Relaxed structures: Ni3Al

The amount of In in Ni3Al was varied, by putting it in place of one Al atom in cells of 36 and 16 atoms. In each cell the atoms and the lattice relaxed.

Ni3Al (Pm-3m), spin-polarized, relaxed in WC (SIESTA):
{"group": "Pm-3m", "cell": {"a": 3.529}, "sites": [["Al", "1a", 0, 0, 0], ["Ni", "3c", 0, 0.5, 0.5]]}

In substituting for Al in Ni3Al (Pm-3m), 11.1% In, spin-polarized, relaxed in PBEsol (our DFT code):
{"group": "R-3", "cell": {"a": 8.669, "c": 18.386}, "sites": [["Al", "6c", 0, 0, 0.334], ["Al", "18f", 0.001, 0.6653, 0.7771], ["In", "3a", 0, 0, 0], ["Ni", "9e", 0, 0.5, 0], ["Ni", "18f", 0.0008, 0.829, 0.8858], ["Ni", "18f", 0.0017, 0.8349, 0.2228], ["Ni", "18f", 0.0024, 0.1674, 0.4449], ["Ni", "18f", 0.0082, 0.5047, 0.3331]]}

In substituting for Al in Ni3Al (Pm-3m), 25% In, spin-polarized, relaxed in PBEsol (our DFT code):
{"group": "Im-3m", "cell": {"a": 7.125}, "sites": [["Al", "6b", 0, 0, 0.5], ["In", "2a", 0, 0, 0], ["Ni", "24h", 0, 0.2549, 0.2549]]}

In substituting for Al in Ni3Al (Pm-3m), 25% In, spin-polarized, relaxed in HSE06 (our DFT code) (doubtful):
{"group": "Im-3m", "cell": {"a": 7.183}, "sites": [["Al", "6b", 0, 0, 0.5], ["In", "2a", 0, 0, 0], ["Ni", "24h", 0, 0.2552, 0.2552]]}

In substituting for Al in Ni3Al (Pm-3m), 25% In, spin-polarized, relaxed in WC (SIESTA):
{"group": "Im-3m", "cell": {"a": 7.153}, "sites": [["Al", "6b", 0, 0, 0.5], ["In", "2a", 0, 0, 0], ["Ni", "24h", 0, 0.2553, 0.2553]]}
